Nb5TiC3N3 (P3m1)

Nb5TiC3N3 was derived from Nb5WC3N3 (P3m1; itself made from NbN by substitution) by replacing W by Ti.

Method
We optimised the atoms and lattice with plane-wave r2SCAN in VASP, keeping the symmetry. For comparison we relaxed it with PBEsol (VASP) and the machine-learned potential PET-OMat-S.

Computing times, on virtual CPUs of a shared Intel Xeon server
Method | k-points | One run
r2SCAN (VASP) | 13×13×2 | 17 min on 16 CPUs
PBEsol (VASP) | 13×13×2 | 4.7 min on 4 CPUs
PET-OMat-S | n/a | under 1 s on 1 CPU
One run is the wall time to compute the 12-atom cell from scratch, at fixed geometry with those k-points, plus any analysis of its bands, orbitals and charges, which differs between methods.

r2SCAN tends to overstate a metal's moments. The formation energy's elemental references include diamond-cubic C. The spins were started parallel, and another order may lie lower.

Structure
data_Nb5TiC3N3
_symmetry_space_group_name_H-M 'P3m1'
_symmetry_Int_Tables_number 156
_cell_length_a 3
_cell_length_b 3
_cell_length_c 17.029
_cell_angle_alpha 90
_cell_angle_beta 90
_cell_angle_gamma 120
loop_
_atom_site_label
_atom_site_fract_x
_atom_site_fract_y
_atom_site_fract_z
C1 0 0 0.0027
C2 0 0 0.3364
C3 0 0 0.8302
N1 0 0 0.1694
N2 0 0 0.4995
N3 0 0 0.6619
Nb1 0.3333 0.6667 0.0844
Nb2 0.3333 0.6667 0.2543
Nb3 0.3333 0.6667 0.5798
Nb4 0.3333 0.6667 0.749
Nb5 0.3333 0.6667 0.9166
Ti1 0.3333 0.6667 0.4157

Stability
At 0 K, PET-OMat-S finds no imaginary vibration in a supercell of 48 atoms.

Properties
Method | Formation energy (eV/atom) | Spin moment per atom (μB) | Volume per atom (Å³) | Bulk modulus (GPa)
r2SCAN | −0.863 | 0.12 | 11.06 | n/a
PBEsol | −0.832 | 0.05 | 10.82 | n/a
PET-OMat-S | −0.710 | n/a | 11.27 | 271

It has no band gap in r2SCAN, and the states at the Fermi level are mainly Nb d. The hybrid HSE06 in the program VASP has no result, as it failed a test of convergence.